Monoclinic Al2TaSbO8 from first principles

This crystal was modelled from Sc2TaNbO8 (P2; itself made from LuTaO4 by substitution) by replacing Sc by Al, then replacing Nb by Sb.

Method
Structure relaxed by r2SCAN in the program VASP. Relaxed separately: PBEsol (VASP) and the machine-learned potential PET-OMAD-S.

Computing times, on virtual CPUs of a shared server
Method | k-points | Work | Runs | Total CPU time
r2SCAN (VASP) | 6×5×6 | 6 cells of 12 atoms, relaxed | 52 | 2.2 h
PBEsol (VASP) | 6×5×6 | 6 cells of 12 atoms, relaxed | 59 | 98 min
r2SCAN+rVV10 (VASP) | 6×5×6 | 6 cells of 12 atoms, fixed geometry | 30 | 96 min
PET-OMAD-S | n/a | 6 cells of 12 atoms, relaxed, some with phonons and elastic constants | 267 | 2.4 min
This crystal was computed as one of a series. A total includes any relaxation, mostly from another method's geometry, and further runs for band edges, spin states, other properties or references, whose cells and meshes can differ.

Structure
The crystal is monoclinic (P2). Its primitive cell in extended XYZ format, in Å:
12
Lattice="0.0079 0 -4.5187 0 5.4364 0 4.886 0 -0.1193" pbc="T T T"
O 3.238 2.079 -3.4
O 1.656 2.079 -1.238
O 4.086 3.331 -1.305
O 0.808 3.331 -3.333
O 1.568 4.837 -1.015
O 3.326 4.837 -3.623
O 0.889 0.548 -3.504
O 4.005 0.548 -1.134
Al 2.443 0.864 -0.06
Al 0 4.621 0
Sb 0.004 1.765 -2.259
Ta 2.447 3.779 -2.319

Ta has 6 O at 1.89 to 2.16 Å; Al has 6 O at 1.87 to 1.95 Å; Sb has 6 O at 1.95 to 2.06 Å.

Stability
At 0 K, PET-OMAD-S finds no imaginary vibration at the zone centre.

Properties
Property | r2SCAN | PBEsol | PET-OMAD-S
Band gap (eV) | 3.96 | 3.18 | n/a
Formation energy (eV/atom) | −2.806 | −2.617 | n/a
Volume per atom (Å³) | 10.00 | 10.04 | 10.06
Bulk modulus (GPa) | n/a | n/a | 207
Harmonic-mean electron mass (m_e) | 0.813 | 0.663 | n/a

In r2SCAN the gap is direct; the valence edge is mainly O p; the conduction edge is mainly Sb s, O p and Ta d.